Computed properties of Ba4PBiO (I4mm)

The starting structure is a calculated one from the Open Quantum Materials Database.

How was it computed?
HSE06: hybrid DFT (VASP), gave the structure
r2SCAN: meta-GGA DFT (VASP), relaxed for itself
MACE-MPA-0: machine-learned potential, relaxed for itself

Computing times, on virtual CPUs of a shared Intel Xeon server
Method | k-points | One run
HSE06 (VASP) | 3×3×3 | not given
r2SCAN (VASP) | 5×5×5 | not given
SCAN (GPAW) | 5×5×5 | 39 min on 2 CPUs
TASK (GPAW) | 5×5×5 | 20 min on 2 CPUs
ωB97X (VASP) | 3×3×3 | not given
MACE-MPA-0 | n/a | under 1 s on 1 CPU
One run is the wall time to compute the 7-atom cell from scratch, at fixed geometry with those k-points, plus any analysis of its bands, orbitals and charges, which differs between methods. Semilocal runs correct the energies, forces and stresses of HSE06 (VASP) for a coarse k-mesh, and a single run's time leaves them out.

Spin-orbit coupling is left out of the properties listed below, though the crystal holds Bi. The formation energy's elemental references include orthorhombic P. The HSE06 k-mesh is coarse, which can put its gap about 0.05 eV off.

Where are the atoms?
The crystal is tetragonal (I4mm). Its primitive cell in POSCAR format:
Ba4PBiO
1.0
0 -5.1652 0
-5.1652 0 0
2.5826 -2.5826 -9.1655
O P Ba Bi
1 1 4 1
Direct
0.1385 0.8615 0.7231
0.537 0.463 0.9259
0.0009 0.9991 0.9982
0.3621 0.6379 0.2757
0.66 0.84 0.6799
0.16 0.3399 0.6799
0.806 0.194 0.388

What does the calculation predict?
Property | HSE06 | r2SCAN | MACE-MPA-0
Band gap (eV) | 1.15 | 0.90 | n/a
Formation energy (eV/atom) | −1.598 | −1.708 | −1.459
Volume per atom (Å³) | 34.93 | 35.13 | 35.58
Bulk modulus (GPa) | n/a | n/a | 34
Harmonic-mean electron mass (m_e) | 0.258 | 0.257 | n/a
Harmonic-mean hole mass (m_e) | 0.31 | 0.32 | n/a

In HSE06 the gap is direct. ωB97X typically makes a semiconductor's gap 4.2 eV too wide. The hybrid ωB97X in the program VASP disagrees on the band gap, giving 5.29 eV. TASK in the program GPAW disagrees on the band gap, giving 1.63 eV.

What is known of its stability?
At 0 K, MACE-MPA-0 finds a vibration that is very soft or unstable.